Relaxed structures: Cs4Ge3S3

Hydrostatic pressure was applied to Cs4Ge3S3. The atoms and the lattice relaxed at each pressure.

Cs4Ge3S3 (Fmm2), at 0.5 GPa, relaxed in r2SCAN (VASP):
{"group": "Fmm2", "cell": {"a": 8.898, "b": 10.303, "c": 15.641}, "sites": [["Cs", "8b", 0.25, 0.25, 0.2176], ["Cs", "8c", 0, 0.2405, 0.5022], ["Ge", "4a", 0, 0, 0.82], ["Ge", "8d", 0.2347, 0, 0.9024], ["S", "4a", 0, 0, 0.3483], ["S", "8d", 0.2418, 0, 0.0436]]}

Cs4Ge3S3 (Fmm2), at 0.5 GPa, relaxed in PBEsol (GPAW):
{"group": "Fmm2", "cell": {"a": 8.848, "b": 10.038, "c": 15.434}, "sites": [["Cs", "8b", 0.25, 0.25, 0.2167], ["Cs", "8c", 0, 0.2412, 0.5026], ["Ge", "4a", 0, 0, 0.8181], ["Ge", "8d", 0.2366, 0, 0.9019], ["S", "4a", 0, 0, 0.3476], ["S", "8d", 0.2428, 0, 0.0459]]}

Cs4Ge3S3 (Fmm2), at 1 GPa, relaxed in r2SCAN (VASP):
{"group": "Fmm2", "cell": {"a": 8.855, "b": 10.228, "c": 15.441}, "sites": [["Cs", "8b", 0.25, 0.25, 0.2169], ["Cs", "8c", 0, 0.2404, 0.503], ["Ge", "4a", 0, 0, 0.8186], ["Ge", "8d", 0.2346, 0, 0.9021], ["S", "4a", 0, 0, 0.3473], ["S", "8d", 0.2416, 0, 0.0451]]}

Cs4Ge3S3 (Fmm2), at 1 GPa, relaxed in PBEsol (GPAW):
{"group": "Fmm2", "cell": {"a": 8.806, "b": 9.965, "c": 15.238}, "sites": [["Cs", "8b", 0.25, 0.25, 0.2161], ["Cs", "8c", 0, 0.2411, 0.5034], ["Ge", "4a", 0, 0, 0.8166], ["Ge", "8d", 0.2363, 0, 0.9016], ["S", "4a", 0, 0, 0.3466], ["S", "8d", 0.2424, 0, 0.0473]]}

Cs4Ge3S3 (Fmm2), at 1.5 GPa, relaxed in r2SCAN (VASP):
{"group": "Fmm2", "cell": {"a": 8.814, "b": 10.164, "c": 15.266}, "sites": [["Cs", "8b", 0.25, 0.25, 0.2165], ["Cs", "8c", 0, 0.2403, 0.5036], ["Ge", "4a", 0, 0, 0.8173], ["Ge", "8d", 0.2344, 0, 0.9018], ["S", "4a", 0, 0, 0.3464], ["S", "8d", 0.2414, 0, 0.0462]]}

Cs4Ge3S3 (Fmm2), at 1.5 GPa, relaxed in PBEsol (GPAW):
{"group": "Fmm2", "cell": {"a": 8.768, "b": 9.903, "c": 15.066}, "sites": [["Cs", "8b", 0.25, 0.25, 0.2158], ["Cs", "8c", 0, 0.2409, 0.504], ["Ge", "4a", 0, 0, 0.8152], ["Ge", "8d", 0.236, 0, 0.9013], ["S", "4a", 0, 0, 0.3456], ["S", "8d", 0.2421, 0, 0.0485]]}
